Relaxed structures: Sn3PO4F3

Biaxial strain was applied to Sn3PO4F3 in the (0001) plane. Positive strain is tensile. The atoms and the rest of the lattice relaxed, so that the only stress is the imposed one.

Sn3PO4F3 (R3), relaxed in PBE (Quantum ESPRESSO):
{"group": "R3", "cell": {"a": 12.33, "c": 4.725}, "sites": [["F", "9b", 0.0626, 0.5926, 0.1088], ["O", "3a", 0, 0, 0.3247], ["O", "9b", 0.1385, 0.08, 0.8947], ["P", "3a", 0, 0, 0.9911], ["Sn", "9b", 0.2133, 0.7778, 0.1576]]}

Sn3PO4F3 (R3), relaxed in LDA (CP2K):
{"group": "R3", "cell": {"a": 11.536, "c": 4.562}, "sites": [["F", "9b", 0.0687, 0.5956, 0.1181], ["O", "3a", 0, 0, 0.3324], ["O", "9b", 0.1471, 0.0673, 0.8948], ["P", "3a", 0, 0, 0.9893], ["Sn", "9b", 0.2053, 0.4261, 0.1462]]}

Sn3PO4F3 (R3), -1% biaxial strain in the (0001) plane, relaxed in PBE (Quantum ESPRESSO):
{"group": "R3", "cell": {"a": 12.201, "c": 4.736}, "sites": [["F", "9b", 0.064, 0.5933, 0.1094], ["O", "3a", 0, 0, 0.324], ["O", "9b", 0.1402, 0.077, 0.8947], ["P", "3a", 0, 0, 0.991], ["Sn", "9b", 0.2151, 0.7812, 0.1572]]}

Sn3PO4F3 (R3), -1% biaxial strain in the (0001) plane, relaxed in LDA (CP2K):
{"group": "R3", "cell": {"a": 11.421, "c": 4.579}, "sites": [["F", "9b", 0.0691, 0.5958, 0.1207], ["O", "3a", 0, 0, 0.33], ["O", "9b", 0.1481, 0.063, 0.8936], ["P", "3a", 0, 0, 0.988], ["Sn", "9b", 0.2026, 0.4248, 0.146]]}

Sn3PO4F3 (R3), -0.5% biaxial strain in the (0001) plane, relaxed in PBE (Quantum ESPRESSO):
{"group": "R3", "cell": {"a": 12.262, "c": 4.733}, "sites": [["F", "9b", 0.0632, 0.5927, 0.1093], ["O", "3a", 0, 0, 0.3242], ["O", "9b", 0.1394, 0.0788, 0.8946], ["P", "3a", 0, 0, 0.9909], ["Sn", "9b", 0.2141, 0.7793, 0.1573]]}

Sn3PO4F3 (R3), -0.5% biaxial strain in the (0001) plane, relaxed in LDA (CP2K):
{"group": "R3", "cell": {"a": 11.478, "c": 4.569}, "sites": [["F", "9b", 0.069, 0.5958, 0.1192], ["O", "3a", 0, 0, 0.3314], ["O", "9b", 0.1477, 0.0652, 0.8943], ["P", "3a", 0, 0, 0.9888], ["Sn", "9b", 0.2039, 0.4254, 0.1461]]}

Sn3PO4F3 (R3), +0.5% biaxial strain in the (0001) plane, relaxed in PBE (Quantum ESPRESSO):
{"group": "R3", "cell": {"a": 12.386, "c": 4.722}, "sites": [["F", "9b", 0.0618, 0.5921, 0.1087], ["O", "3a", 0, 0, 0.3248], ["O", "9b", 0.1376, 0.0817, 0.8945], ["P", "3a", 0, 0, 0.991], ["Sn", "9b", 0.2124, 0.7761, 0.1578]]}

Sn3PO4F3 (R3), +0.5% biaxial strain in the (0001) plane, relaxed in LDA (CP2K):
{"group": "R3", "cell": {"a": 11.594, "c": 4.554}, "sites": [["F", "9b", 0.0684, 0.5954, 0.117], ["O", "3a", 0, 0, 0.3334], ["O", "9b", 0.1466, 0.0697, 0.8953], ["P", "3a", 0, 0, 0.9898], ["Sn", "9b", 0.2068, 0.4268, 0.1463]]}

Sn3PO4F3 (R3), +1% biaxial strain in the (0001) plane, relaxed in PBE (Quantum ESPRESSO):
{"group": "R3", "cell": {"a": 12.447, "c": 4.718}, "sites": [["F", "9b", 0.061, 0.5917, 0.1086], ["O", "3a", 0, 0, 0.325], ["O", "9b", 0.1367, 0.0831, 0.8944], ["P", "3a", 0, 0, 0.9909], ["Sn", "9b", 0.2115, 0.7744, 0.158]]}

Sn3PO4F3 (R3), +1% biaxial strain in the (0001) plane, relaxed in LDA (CP2K):
{"group": "R3", "cell": {"a": 11.651, "c": 4.548}, "sites": [["F", "9b", 0.068, 0.5952, 0.1159], ["O", "3a", 0, 0, 0.3343], ["O", "9b", 0.146, 0.0719, 0.8957], ["P", "3a", 0, 0, 0.9902], ["Sn", "9b", 0.2083, 0.4275, 0.1465]]}

Sn3PO4F3 (R3), +1% biaxial strain in the (0001) plane, other dimensions held, relaxed in PBE (Quantum ESPRESSO):
{"group": "R3", "cell": {"a": 12.447, "c": 4.725}, "sites": [["F", "9b", 0.061, 0.5916, 0.1086], ["O", "3a", 0, 0, 0.3244], ["O", "9b", 0.1367, 0.0832, 0.8942], ["P", "3a", 0, 0, 0.9908], ["Sn", "9b", 0.2115, 0.7743, 0.1585]]}

Sn3PO4F3 (R3), +1% biaxial strain in the (0001) plane, other dimensions held, relaxed in LDA (CP2K):
{"group": "R3", "cell": {"a": 11.651, "c": 4.562}, "sites": [["F", "9b", 0.0679, 0.595, 0.1157], ["O", "3a", 0, 0, 0.3332], ["O", "9b", 0.1459, 0.072, 0.8955], ["P", "3a", 0, 0, 0.9901], ["Sn", "9b", 0.2085, 0.4278, 0.1473]]}
